Relaxed structures: U2Pd2Sn

In U2Pd2Sn, every U atom was replaced by Sc, Zr or La. Each began in the structure of U2Pd2Sn, and the atoms and the lattice relaxed within its symmetry.

Zr2Pd2Sn (P4/mbm), unstable to distortion according to a learned potential, relaxed in r2SCAN (VASP):
{"group": "P4/mbm", "cell": {"a": 7.476, "c": 3.462}, "sites": [["Pd", "4g", 0.1282, 0.6282, 0], ["Sn", "2a", 0, 0, 0], ["Zr", "4h", 0.1711, 0.3289, 0.5]]}

La2Pd2Sn (P4/mbm), relaxed in PBEsol (our DFT code):
{"group": "P4/mbm", "cell": {"a": 7.792, "c": 3.923}, "sites": [["La", "4h", 0.1781, 0.3219, 0.5], ["Pd", "4g", 0.1271, 0.6271, 0], ["Sn", "2a", 0, 0, 0]]}

La2Pd2Sn (P4/mbm), relaxed in r2SCAN (VASP):
{"group": "P4/mbm", "cell": {"a": 7.922, "c": 3.952}, "sites": [["La", "4h", 0.1791, 0.3209, 0.5], ["Pd", "4g", 0.1258, 0.6258, 0], ["Sn", "2a", 0, 0, 0]]}

La2Pd2Sn (P4/mbm), held on the lattice of U2Pd2Sn, relaxed in PBEsol (our DFT code):
{"group": "P4/mbm", "cell": {"a": 7.421, "c": 3.824}, "sites": [["La", "4h", 0.1764, 0.3236, 0.5], ["Pd", "4g", 0.1297, 0.6297, 0], ["Sn", "2a", 0, 0, 0]]}

La2Pd2Sn (P4/mbm), held on the lattice of U2Pd2Sn, relaxed in r2SCAN (VASP):
{"group": "P4/mbm", "cell": {"a": 7.787, "c": 3.75}, "sites": [["La", "4h", 0.1781, 0.3219, 0.5], ["Pd", "4g", 0.1265, 0.6265, 0], ["Sn", "2a", 0, 0, 0]]}
